Computed properties of Ca4Au4AsP3 (Imm2)

Ca4Au4AsP3 was modelled from CaAuAs (P63mc) by replacing 75% of the As by P in an ordered pattern.

PBEsol: plane-wave DFT (our DFT code), gave the structure
PET-OMat-S+D3(BJ): machine-learned potential, relaxed for itself
r2SCAN: meta-GGA DFT (our DFT code), relaxed for itself

Computing times, on virtual CPUs of a shared AMD EPYC server
Method | k-points | One run
PBEsol (our DFT code) | 5×5×5 | 63 s on 1 CPU
r2SCAN (our DFT code) | 5×5×5 | 65 s on 1 CPU
HSE06 (VASP) | 3×3×3 | not given
MN12-SX (VASP) | 3×3×3 | not given
PET-OMat-S+D3(BJ) | n/a | under 1 s on 1 CPU
One run is the wall time to compute the 12-atom cell from scratch, at fixed geometry with those k-points, plus any analysis of its bands, orbitals and charges, which differs between methods.

The formation energy's elemental references include orthorhombic P.

data_Ca4Au4AsP3
_symmetry_space_group_name_H-M 'Imm2'
_symmetry_Int_Tables_number 44
_cell_length_a 4.275
_cell_length_b 15.668
_cell_length_c 7.393
_cell_angle_alpha 90
_cell_angle_beta 90
_cell_angle_gamma 90
loop_
_atom_site_label
_atom_site_fract_x
_atom_site_fract_y
_atom_site_fract_z
Ca1 0 0.1269 0.0015
Ca2 0 0.3743 0.9979
P1 0.5 0 0.1699
As1 0 0 0.665
P2 0 0.2498 0.3329
Au1 0 0.2489 0.6667
Au2 0 0 0.3214
Au3 0 0.5 0.3456

Property | PBEsol | PET-OMat-S+D3(BJ) | r2SCAN
Formation energy (eV/atom) | −0.916 | −0.908 | −1.006
Volume per atom (Å³) | 20.64 | 20.53 | 21.21
Bulk modulus (GPa) | 76 | 77 | 75
Shear modulus (GPa) | 39 | 38 | 38
Debye temperature from elasticity (K) | 276 | 272 | 274

It has no band gap in PBEsol.

At 0 K, PBEsol finds no imaginary vibration at the zone centre.